Relaxed structures: Ti2MoN3

Hydrostatic pressure was applied to Ti2MoN3. The atoms and the lattice relaxed at each pressure.

Ti2MoN3 (P-3m1), unstable to distortion according to a learned potential, relaxed in SCAN (VASP):
{"group": "P-3m1", "cell": {"a": 2.974, "c": 7.559}, "sites": [["Mo", "1a", 0, 0, 0], ["N", "1b", 0, 0, 0.5], ["N", "2d", "1/3", "2/3", 0.8215], ["Ti", "2d", "1/3", "2/3", 0.3392]]}

Ti2MoN3 (P-3m1), at 5 GPa, relaxed in PBEsol (Quantum ESPRESSO):
{"group": "P-3m1", "cell": {"a": 2.94, "c": 7.459}, "sites": [["Mo", "1a", 0, 0, 0], ["N", "1b", 0, 0, 0.5], ["N", "2d", "1/3", "2/3", 0.823], ["Ti", "2d", "1/3", "2/3", 0.3399]]}

Ti2MoN3 (P-3m1), at 5 GPa, relaxed in SCAN (VASP):
{"group": "P-3m1", "cell": {"a": 2.959, "c": 7.527}, "sites": [["Mo", "1a", 0, 0, 0], ["N", "1b", 0, 0, 0.5], ["N", "2d", "1/3", "2/3", 0.8215], ["Ti", "2d", "1/3", "2/3", 0.3393]]}

Ti2MoN3 (P-3m1), at 10 GPa, relaxed in PBEsol (Quantum ESPRESSO):
{"group": "P-3m1", "cell": {"a": 2.926, "c": 7.427}, "sites": [["Mo", "1a", 0, 0, 0], ["N", "1b", 0, 0, 0.5], ["N", "2d", "1/3", "2/3", 0.8228], ["Ti", "2d", "1/3", "2/3", 0.34]]}

Ti2MoN3 (P-3m1), at 10 GPa, relaxed in SCAN (VASP):
{"group": "P-3m1", "cell": {"a": 2.947, "c": 7.476}, "sites": [["Mo", "1a", 0, 0, 0], ["N", "1b", 0, 0, 0.5], ["N", "2d", "1/3", "2/3", 0.8219], ["Ti", "2d", "1/3", "2/3", 0.3384]]}

Ti2MoN3 (P-3m1), at 20 GPa, relaxed in PBEsol (Quantum ESPRESSO):
{"group": "P-3m1", "cell": {"a": 2.899, "c": 7.368}, "sites": [["Mo", "1a", 0, 0, 0], ["N", "1b", 0, 0, 0.5], ["N", "2d", "1/3", "2/3", 0.8224], ["Ti", "2d", "1/3", "2/3", 0.3401]]}

Ti2MoN3 (P-3m1), at 20 GPa, relaxed in SCAN (VASP):
{"group": "P-3m1", "cell": {"a": 2.925, "c": 7.409}, "sites": [["Mo", "1a", 0, 0, 0], ["N", "1b", 0, 0, 0.5], ["N", "2d", "1/3", "2/3", 0.8219], ["Ti", "2d", "1/3", "2/3", 0.3383]]}

Ti2MoN3 (P-3m1), at 20 GPa, relaxed in PBE (SIESTA):
{"group": "P-3m1", "cell": {"a": 2.931, "c": 7.454}, "sites": [["Mo", "1a", 0, 0, 0], ["N", "1b", 0, 0, 0.5], ["N", "2d", "1/3", "2/3", 0.8217], ["Ti", "2d", "1/3", "2/3", 0.3402]]}
